Relaxed structures: Sc4Rh2AuCu

In Sc4Rh2AuCu, one Cu atom in 4 was replaced by Co, Ni or Pd. All runs used one cell of 32 atoms, in which the atoms and the lattice relaxed.

Sc4Rh2AuCu (R-3m), relaxed in r2SCAN+rVV10:
{"group": "R-3m", "cell": {"a": 4.593, "c": 22.571}, "sites": [["Au", "3b", 0, 0, 0.5], ["Cu", "3a", 0, 0, 0], ["Rh", "6c", 0, 0, 0.2503], ["Sc", "6c", 0, 0, 0.1222], ["Sc", "6c", 0, 0, 0.3726]]}

Sc4Rh2AuCu (R-3m), relaxed in HSE06:
{"group": "R-3m", "cell": {"a": 4.617, "c": 22.684}, "sites": [["Au", "3b", 0, 0, 0.5], ["Cu", "3a", 0, 0, 0], ["Rh", "6c", 0, 0, 0.2498], ["Sc", "6c", 0, 0, 0.1224], ["Sc", "6c", 0, 0, 0.3728]]}

Sc4Rh2AuCu (R-3m), relaxed in HISS:
{"group": "R-3m", "cell": {"a": 4.612, "c": 22.65}, "sites": [["Au", "3b", 0, 0, 0.5], ["Cu", "3a", 0, 0, 0], ["Rh", "6c", 0, 0, 0.2494], ["Sc", "6c", 0, 0, 0.1223], ["Sc", "6c", 0, 0, 0.3728]]}

Co substituting for Cu in Sc4Rh2AuCu (R-3m), 1 in 4, relaxed in r2SCAN:
{"group": "R-3m", "cell": {"a": 9.204, "c": 22.586}, "sites": [["Au", "3b", 0, 0, 0.5], ["Au", "9d", 0, 0.5, 0.5], ["Co", "3a", 0, 0, 0], ["Cu", "9e", 0, 0.5, 0], ["Rh", "6c", 0, 0, 0.2506], ["Rh", "18h", 0.001, 0.5005, 0.7491], ["Sc", "6c", 0, 0, 0.1202], ["Sc", "6c", 0, 0, 0.3721], ["Sc", "18h", 0.0013, 0.5006, 0.8778], ["Sc", "18h", 0.0045, 0.5022, 0.6278]]}

Co substituting for Cu in Sc4Rh2AuCu (R-3m), 1 in 4, relaxed in PBEsol:
{"group": "R-3m", "cell": {"a": 9.134, "c": 22.398}, "sites": [["Au", "3b", 0, 0, 0.5], ["Au", "9d", 0, 0.5, 0.5], ["Co", "3a", 0, 0, 0], ["Cu", "9e", 0, 0.5, 0], ["Rh", "6c", 0, 0, 0.2502], ["Rh", "18h", 0.0004, 0.5002, 0.7495], ["Sc", "6c", 0, 0, 0.12], ["Sc", "6c", 0, 0, 0.372], ["Sc", "18h", 0.0013, 0.5007, 0.8778], ["Sc", "18h", 0.0048, 0.5024, 0.6279]]}

Co substituting for Cu in Sc4Rh2AuCu (R-3m), 1 in 4, relaxed in r2SCAN+rVV10:
{"group": "R-3m", "cell": {"a": 9.171, "c": 22.498}, "sites": [["Au", "3b", 0, 0, 0.5], ["Au", "9d", 0, 0.5, 0.5], ["Co", "3a", 0, 0, 0], ["Cu", "9e", 0, 0.5, 0], ["Rh", "6c", 0, 0, 0.2503], ["Rh", "18h", 0.0009, 0.5005, 0.7493], ["Sc", "6c", 0, 0, 0.1203], ["Sc", "6c", 0, 0, 0.3721], ["Sc", "18h", 0.0012, 0.5006, 0.8779], ["Sc", "18h", 0.0043, 0.5022, 0.6278]]}

Co substituting for Cu in Sc4Rh2AuCu (R-3m), 1 in 4, relaxed in HSE06:
{"group": "R-3m", "cell": {"a": 9.217, "c": 22.6}, "sites": [["Au", "3b", 0, 0, 0.5], ["Au", "9d", 0, 0.5, 0.5], ["Co", "3a", 0, 0, 0], ["Cu", "9e", 0, 0.5, 0], ["Rh", "6c", 0, 0, 0.2498], ["Rh", "18h", 0.0029, 0.5015, 0.7493], ["Sc", "6c", 0, 0, 0.1206], ["Sc", "6c", 0, 0, 0.372], ["Sc", "18h", 0.0014, 0.5007, 0.8777], ["Sc", "18h", 0.0048, 0.5024, 0.6277]]}

Ni substituting for Cu in Sc4Rh2AuCu (R-3m), 1 in 4, relaxed in r2SCAN:
{"group": "R-3m", "cell": {"a": 9.209, "c": 22.615}, "sites": [["Au", "3b", 0, 0, 0.5], ["Au", "9d", 0, 0.5, 0.5], ["Cu", "9e", 0, 0.5, 0], ["Ni", "3a", 0, 0, 0], ["Rh", "6c", 0, 0, 0.2504], ["Rh", "18h", 0.0006, 0.5003, 0.7492], ["Sc", "6c", 0, 0, 0.1208], ["Sc", "6c", 0, 0, 0.3723], ["Sc", "18h", 0.0005, 0.5002, 0.8778], ["Sc", "18h", 0.0029, 0.5015, 0.6277]]}

Ni substituting for Cu in Sc4Rh2AuCu (R-3m), 1 in 4, relaxed in PBEsol:
{"group": "R-3m", "cell": {"a": 9.14, "c": 22.429}, "sites": [["Au", "3b", 0, 0, 0.5], ["Au", "9d", 0, 0.5, 0.5], ["Cu", "9e", 0, 0.5, 0], ["Ni", "3a", 0, 0, 0], ["Rh", "6c", 0, 0, 0.2501], ["Rh", "18h", 0.0003, 0.5002, 0.7496], ["Sc", "6c", 0, 0, 0.1207], ["Sc", "6c", 0, 0, 0.3723], ["Sc", "18h", 0.0005, 0.5003, 0.8778], ["Sc", "18h", 0.003, 0.5015, 0.6277]]}

Ni substituting for Cu in Sc4Rh2AuCu (R-3m), 1 in 4, relaxed in r2SCAN+rVV10:
{"group": "R-3m", "cell": {"a": 9.177, "c": 22.527}, "sites": [["Au", "3b", 0, 0, 0.5], ["Au", "9d", 0, 0.5, 0.5], ["Cu", "9e", 0, 0.5, 0], ["Ni", "3a", 0, 0, 0], ["Rh", "6c", 0, 0, 0.2502], ["Rh", "18h", 0.0006, 0.5003, 0.7494], ["Sc", "6c", 0, 0, 0.1208], ["Sc", "6c", 0, 0, 0.3723], ["Sc", "18h", 0.0004, 0.5002, 0.8778], ["Sc", "18h", 0.0028, 0.5014, 0.6277]]}

Ni substituting for Cu in Sc4Rh2AuCu (R-3m), 1 in 4, relaxed in HSE06:
{"group": "R-3m", "cell": {"a": 9.222, "c": 22.632}, "sites": [["Au", "3b", 0, 0, 0.5], ["Au", "9d", 0, 0.5, 0.5], ["Cu", "9e", 0, 0.5, 0], ["Ni", "3a", 0, 0, 0], ["Rh", "6c", 0, 0, 0.2496], ["Rh", "18h", 0.0012, 0.5006, 0.7497], ["Sc", "6c", 0, 0, 0.1209], ["Sc", "6c", 0, 0, 0.3724], ["Sc", "18h", 0.0005, 0.5002, 0.8776], ["Sc", "18h", 0.0033, 0.5017, 0.6275]]}

Pd substituting for Cu in Sc4Rh2AuCu (R-3m), 1 in 4, relaxed in r2SCAN:
{"group": "R-3m", "cell": {"a": 9.234, "c": 22.666}, "sites": [["Au", "3b", 0, 0, 0.5], ["Au", "9d", 0, 0.5, 0.5], ["Cu", "9e", 0, 0.5, 0], ["Pd", "3a", 0, 0, 0], ["Rh", "6c", 0, 0, 0.2502], ["Rh", "18h", 0.0004, 0.5002, 0.7492], ["Sc", "6c", 0, 0, 0.123], ["Sc", "6c", 0, 0, 0.3728], ["Sc", "18h", 0.0007, 0.5003, 0.1223], ["Sc", "18h", 0.0022, 0.5011, 0.3729]]}

Pd substituting for Cu in Sc4Rh2AuCu (R-3m), 1 in 4, relaxed in PBEsol:
{"group": "R-3m", "cell": {"a": 9.164, "c": 22.482}, "sites": [["Au", "3b", 0, 0, 0.5], ["Au", "9d", 0, 0.5, 0.5], ["Cu", "9e", 0, 0.5, 0], ["Pd", "3a", 0, 0, 0], ["Rh", "6c", 0, 0, 0.2499], ["Rh", "18h", 0.0007, 0.5004, 0.7494], ["Sc", "6c", 0, 0, 0.123], ["Sc", "6c", 0, 0, 0.3728], ["Sc", "18h", 0.0007, 0.5004, 0.1223], ["Sc", "18h", 0.0022, 0.5011, 0.3728]]}

Pd substituting for Cu in Sc4Rh2AuCu (R-3m), 1 in 4, relaxed in r2SCAN+rVV10:
{"group": "R-3m", "cell": {"a": 9.2, "c": 22.579}, "sites": [["Au", "3b", 0, 0, 0.5], ["Au", "9d", 0, 0.5, 0.5], ["Cu", "9e", 0, 0.5, 0], ["Pd", "3a", 0, 0, 0], ["Rh", "6c", 0, 0, 0.25], ["Rh", "18h", 0.0006, 0.5003, 0.7494], ["Sc", "6c", 0, 0, 0.123], ["Sc", "6c", 0, 0, 0.3728], ["Sc", "18h", 0.0007, 0.5004, 0.1223], ["Sc", "18h", 0.0023, 0.5012, 0.3729]]}

Pd substituting for Cu in Sc4Rh2AuCu (R-3m), 1 in 4, relaxed in HSE06:
{"group": "R-3m", "cell": {"a": 9.246, "c": 22.689}, "sites": [["Au", "3b", 0, 0, 0.5], ["Au", "9d", 0, 0.5, 0.5], ["Cu", "9e", 0, 0.5, 0], ["Pd", "3a", 0, 0, 0], ["Rh", "6c", 0, 0, 0.2493], ["Rh", "18h", 0.001, 0.5005, 0.7497], ["Sc", "6c", 0, 0, 0.123], ["Sc", "6c", 0, 0, 0.3729], ["Sc", "18h", 0.0006, 0.5003, 0.1225], ["Sc", "18h", 0.0017, 0.5009, 0.373]]}

Pd substituting for Cu in Sc4Rh2AuCu (R-3m), 1 in 4, relaxed in HISS:
{"group": "R-3m", "cell": {"a": 9.237, "c": 22.654}, "sites": [["Au", "3b", 0, 0, 0.5], ["Au", "9d", 0, 0.5, 0.5], ["Cu", "9e", 0, 0.5, 0], ["Pd", "3a", 0, 0, 0], ["Rh", "6c", 0, 0, 0.2489], ["Rh", "18h", 0.0012, 0.5006, 0.7501], ["Sc", "6c", 0, 0, 0.123], ["Sc", "6c", 0, 0, 0.3729], ["Sc", "18h", 0.0007, 0.5004, 0.1225], ["Sc", "18h", 0.0018, 0.5009, 0.373]]}
